Relaxed structures: Ni2AsI

Films of Ni2AsI with (11-20) faces were cut to different thicknesses. Each has the bulk's composition, and bare surfaces. Indices refer to the conventional cell of the ordered crystal (P-6m2). The in-plane lattice was held at the bulk's, and all atoms relaxed.

The (11-20) surface of Ni2AsI (P-6m2), 3.7 Å film, relaxed in PBE (GPAW):
8
Lattice="6.0382 0 0 0 6.4662 0 0 0 14.8703" pbc="T T F"
I 0 3.772 6.179
As 3.019 0.539 6.438
Ni 1.722 2.155 7.435
Ni 4.316 2.155 7.435
Ni 1.722 5.388 7.435
Ni 4.316 5.388 7.435
As 3.019 3.772 8.432
I 0 0.539 8.692

The (11-20) surface of Ni2AsI (P-6m2), 5.6 Å film, relaxed in PBE (GPAW):
12
Lattice="6.0382 0 0 0 6.4662 0 0 0 16.7406" pbc="T T F"
I 0 3.662 5.96
As 3.019 0.809 6.704
Ni 1.771 5.335 6.823
Ni 4.267 5.335 6.823
I 0 0.229 8.37
Ni 1.846 2.057 8.37
Ni 4.193 2.057 8.37
As 3.019 4.173 8.37
Ni 1.771 5.335 9.917
Ni 4.267 5.335 9.917
As 3.019 0.809 10.037
I 0 3.662 10.781

The (11-20) surface of Ni2AsI (P-6m2), 7.5 Å film, relaxed in PBE (GPAW):
16
Lattice="6.0382 0 0 0 6.4662 0 0 0 18.6109" pbc="T T F"
I 0 3.552 6.138
As 3.019 0.748 6.605
Ni 1.772 5.33 7.065
Ni 4.266 5.33 7.065
Ni 1.813 2.148 8.135
Ni 4.225 2.148 8.135
I 0 0.227 8.382
As 3.019 4.225 8.649
As 3.019 0.992 9.962
I 0 3.461 10.229
Ni 1.813 5.381 10.476
Ni 4.225 5.381 10.476
Ni 1.772 2.097 11.546
Ni 4.266 2.097 11.546
As 3.019 3.981 12.006
I 0 0.319 12.473
